Relaxed structures: Ag3Al4

In Ag3Al4, one Ag atom in 15 (next to 12 Ag) was replaced by Cu or Au. All runs used one cell of 35 atoms, in which the atoms and the lattice relaxed.

Ag3Al4 (I4/mmm), relaxed in PBEsol:
{"group": "I4/mmm", "cell": {"a": 2.868, "c": 27.721}, "sites": [["Ag", "2a", 0, 0, 0], ["Ag", "4e", 0, 0, 0.4254], ["Al", "4e", 0, 0, 0.1421], ["Al", "4e", 0, 0, 0.2861]]}

Cu substituting for Ag (next to 12 Ag) in Ag3Al4 (I4/mmm), 1 in 15, relaxed in r2SCAN:
{"group": "I4/m", "cell": {"a": 6.373, "c": 28.07}, "sites": [["Ag", "4e", 0, 0, 0.425], ["Ag", "8h", 0.1114, 0.3024, 0.5], ["Ag", "16i", 0.0984, 0.298, 0.0747], ["Al", "4e", 0, 0, 0.1441], ["Al", "4e", 0, 0, 0.2856], ["Al", "16i", 0.0999, 0.3001, 0.3563], ["Al", "16i", 0.1002, 0.3001, 0.2144], ["Cu", "2a", 0, 0, 0]]}

Cu substituting for Ag (next to 12 Ag) in Ag3Al4 (I4/mmm), 1 in 15, relaxed in PBEsol:
{"group": "I4/m", "cell": {"a": 6.399, "c": 27.598}, "sites": [["Ag", "4e", 0, 0, 0.4262], ["Ag", "8h", 0.1081, 0.3018, 0.5], ["Ag", "16i", 0.0982, 0.2975, 0.0733], ["Al", "4e", 0, 0, 0.1418], ["Al", "4e", 0, 0, 0.2863], ["Al", "16i", 0.0998, 0.3002, 0.3587], ["Al", "16i", 0.1003, 0.3001, 0.2137], ["Cu", "2a", 0, 0, 0]]}

Au substituting for Ag (next to 12 Ag) in Ag3Al4 (I4/mmm), 1 in 15, relaxed in r2SCAN:
{"group": "I4/m", "cell": {"a": 6.388, "c": 28.223}, "sites": [["Ag", "4e", 0, 0, 0.4242], ["Ag", "8h", 0.1012, 0.2993, 0.5], ["Ag", "16i", 0.0997, 0.3002, 0.0761], ["Al", "4e", 0, 0, 0.1449], ["Al", "4e", 0, 0, 0.2854], ["Al", "16i", 0.0997, 0.3, 0.3556], ["Al", "16i", 0.1002, 0.3002, 0.2147], ["Au", "2a", 0, 0, 0]]}

Au substituting for Ag (next to 12 Ag) in Ag3Al4 (I4/mmm), 1 in 15, relaxed in PBEsol:
{"group": "I4/m", "cell": {"a": 6.411, "c": 27.76}, "sites": [["Ag", "4e", 0, 0, 0.4254], ["Ag", "8h", 0.1007, 0.2993, 0.5], ["Ag", "16i", 0.0997, 0.3001, 0.0747], ["Al", "4e", 0, 0, 0.1426], ["Al", "4e", 0, 0, 0.2861], ["Al", "16i", 0.0996, 0.2999, 0.3579], ["Al", "16i", 0.1003, 0.3003, 0.214], ["Au", "2a", 0, 0, 0]]}
